Orthorhombic NbMoN2 from first principles

The starting structure is that of MoN (P6_3/mmc), with 1/2 of the Mo replaced by Nb in one ordered arrangement.

How was it computed?
PBEsol: plane-wave DFT (our DFT code), gave the structure
PET-MAD-S 1.6: machine-learned potential, relaxed for itself

Computing times, on virtual CPUs of a shared AMD EPYC server
Method | k-points | One run
PBEsol (our DFT code) | 8×7×13 | 34 s on 1 CPU
r2SCAN (our DFT code) | 8×7×13 | 58 s on 1 CPU
OFR2 (VASP) | 8×7×13 | not given
HSE06 (our DFT code) | 7×6×11 | 47 s on 4 CPUs
RPA@r2SCAN (VASP) | n/a | not given
PET-MAD-S 1.6 | n/a | under 1 s on 1 CPU
One run is the wall time to compute the 8-atom cell from scratch, at fixed geometry with those k-points, plus any analysis of its bands, orbitals and charges, which differs between methods. The RPA's time for a cell covers about twenty starts of its program, on the primitive cell and several k-meshes, which count as one run.

The resistivity is only the part that phonons cause in a perfect, ordered crystal, by the Boltzmann equation with harmonic phonons and no thermal expansion. In tests, half of 74 compounds measured 1.1 to 2 times r2SCAN's value, or 1.2 to 2.1 times PBEsol's, in part from their defects. A quarter measured more, carbides often several times as much, and a few about a third less than was computed. The mean over directions is the inverse of the mean conductivity, and is near a polycrystal's value.

Where are the atoms?
The crystal is orthorhombic (Pnnm). Its primitive cell in fractional coordinates:
a, b, c = 4.933, 5.716, 2.89 Å; α, β, γ = 90°, 90°, 90°
N 0.1625 0.2486 0.5
N 0.3375 0.7486 0
N 0.6625 0.2514 0
N 0.8375 0.7514 0.5
Nb 0 0.5 0
Nb 0.5 0 0.5
Mo 0 0 0
Mo 0.5 0.5 0.5

What does the calculation predict?
Property | Method and value
Formation energy (eV/atom) | PBEsol gives −0.912, PET-MAD-S 1.6 gives −0.866
Volume per atom (Å³) | PBEsol gives 10.19, PET-MAD-S 1.6 gives 10.42
Resistivity from phonons at 300 K (mean over directions), in μΩ cm | PBEsol gives 26.1
Bulk modulus (GPa) | PBEsol gives 356, PET-MAD-S 1.6 gives 295

It has no band gap in PBEsol, and the states at the Fermi level are mainly Mo d and Nb d. It has none in HSE06 either.

What is known of its stability?
At 0 K, PBEsol finds no imaginary vibration in a supercell of 240 atoms, though r2SCAN in our DFT code finds an imaginary vibration in a supercell of 128 atoms, which may only come from too few k-points. The RPA's numerical error is about 5 meV per atom in a crystal with a clear gap and 15 in one without, or at times three times that, so it doesn't resolve smaller differences. In RPA@r2SCAN (VASP), at the PBEsol geometry and so with some strain energy, this crystal's formation energy from the elements is −0.751 eV/atom.